Relaxed structures: NaAuRe2O8

In NaAuRe2O8, every Na atom was replaced by Li or Cu. Each began in the structure of NaAuRe2O8, and the atoms and the lattice relaxed within its symmetry.

NaAuRe2O8 (I-4), unstable to distortion according to a learned potential, relaxed in r2SCAN (VASP):
{"group": "I-4", "cell": {"a": 5.378, "c": 11.493}, "sites": [["Au", "2b", 0, 0, 0.5], ["Na", "2d", 0, 0.5, 0.75], ["O", "8g", 0.1343, 0.2315, 0.9136], ["O", "8g", 0.1363, 0.7322, 0.3357], ["Re", "2a", 0, 0, 0], ["Re", "2c", 0, 0.5, 0.25]]}

NaAuRe2O8 (I-4), unstable to distortion according to a learned potential, relaxed in PBEsol (VASP):
{"group": "I-4", "cell": {"a": 5.386, "c": 11.277}, "sites": [["Au", "2b", 0, 0, 0.5], ["Na", "2d", 0, 0.5, 0.75], ["O", "8g", 0.1341, 0.7337, 0.3386], ["O", "8g", 0.1375, 0.2306, 0.9116], ["Re", "2a", 0, 0, 0], ["Re", "2c", 0, 0.5, 0.25]]}

CuAuRe2O8 (I-4), unstable to distortion according to a learned potential, relaxed in r2SCAN (VASP):
{"group": "I-4", "cell": {"a": 5.453, "c": 10.561}, "sites": [["Au", "2b", 0, 0, 0.5], ["Cu", "2d", 0, 0.5, 0.75], ["O", "8g", 0.1071, 0.2391, 0.9018], ["O", "8g", 0.1303, 0.73, 0.3445], ["Re", "2a", 0, 0, 0], ["Re", "2c", 0, 0.5, 0.25]]}

CuAuRe2O8 (I-4), held on the lattice of NaAuRe2O8, relaxed in r2SCAN (VASP):
{"group": "I-4", "cell": {"a": 5.378, "c": 11.495}, "sites": [["Au", "2b", 0, 0, 0.5], ["Cu", "2d", 0, 0.5, 0.75], ["O", "8g", 0.1191, 0.2389, 0.9113], ["O", "8g", 0.1359, 0.7347, 0.3351], ["Re", "2a", 0, 0, 0], ["Re", "2c", 0, 0.5, 0.25]]}

CuAuRe2O8 (I-4), held on the lattice of NaAuRe2O8, relaxed in PBEsol (VASP):
{"group": "I-4", "cell": {"a": 5.385, "c": 11.277}, "sites": [["Au", "2b", 0, 0, 0.5], ["Cu", "2d", 0, 0.5, 0.75], ["O", "8g", 0.1123, 0.2418, 0.908], ["O", "8g", 0.1287, 0.7379, 0.3385], ["Re", "2a", 0, 0, 0], ["Re", "2c", 0, 0.5, 0.25]]}
